Crystal record: BaSrMnSbO6 (F-43m)

BaSrMnSbO6 was built from Ba2NiSbO6 (Fm-3m) by replacing 50% of the Ba by Sr in an ordered pattern, then replacing Ni by Mn.

Structure relaxed by r2SCAN in the program VASP. Relaxed separately: PBEsol (Quantum ESPRESSO) and the machine-learned potential SevenNet-0.

Computing times, on virtual CPUs of a shared Intel Xeon server
Method | k-points | One run
r2SCAN (VASP) | 7×7×7 | not given
PBEsol (Quantum ESPRESSO) | 7×7×7 | 2.6 min on 6 CPUs
LAK (VASP) | 7×7×7 | not given
mBEEF (VASP) | 7×7×7 | not given
SevenNet-0 | n/a | under 1 s on 1 CPU
PBEsol+DMFT (w2dynamics) | 12×12×12 | not given
One run is the wall time to compute the 10-atom cell from scratch, at fixed geometry with those k-points, plus any analysis of its bands, orbitals and charges, which differs between methods. DMFT's k-points and times are for primitive cells, which can have fewer atoms, and one run covers its bands and all the iterations of its loop.

A machine-learned potential finds that this structure, once disturbed, distorts and gains at least 20 meV per atom. r2SCAN tends to overstate a metal's moments. r2SCAN often misses the gap of magnetic compounds like this one. The formation energy's elemental references include antiferromagnetic fcc Mn. The density of states is a broadened average over interpolated bands, and can be 20% or more from the value at the Fermi level itself. The spins were started parallel, and another order may lie lower.

{"space_group": "F-43m (No. 216)", "abc_angstrom": [8.014, 8.014, 8.014], "angles": [90, 90, 90], "sites": [["O", "24f", 0, 0, 0.251], ["Mn", "4a", 0, 0, 0], ["Sb", "4b", 0, 0, 0.5], ["Sr", "4d", 0.25, 0.25, 0.75], ["Ba", "4c", 0.25, 0.25, 0.25]]}

Method | Formation energy (eV/atom) | Spin moment per atom (μB) | Volume per atom (Å³) | Density of states at E_F (states/eV per atom)
r2SCAN | −2.506 | 0.40 | 12.87 | 0.15
PBEsol | −2.233 | 0.40 | 12.74 | 0.15
SevenNet-0 | n/a | n/a | 13.51 | n/a

It has no band gap in r2SCAN, and the states at the Fermi level are mainly Mn d and O p. The hybrid HSE06 in the program VASP has no result, as it failed a test of convergence. Dynamical mean-field theory (PBEsol+DMFT in w2dynamics; U = 6.8 eV and J = 0.76 eV on Mn d; a static U of 8 eV on O p and 2 eV on Sb p) describes the paramagnet at 600 K. Such results depend on U and J, and some true Mott insulators stay metals. The paramagnet is a bad metal, in which d electrons of Mn scatter too strongly to form quasiparticles, so it has no mass enhancement. It has unscreened d moments of up to 3.8 μB.

At 0 K, SevenNet-0 finds it unstable, with imaginary vibration at the zone centre (down to 265i cm⁻¹).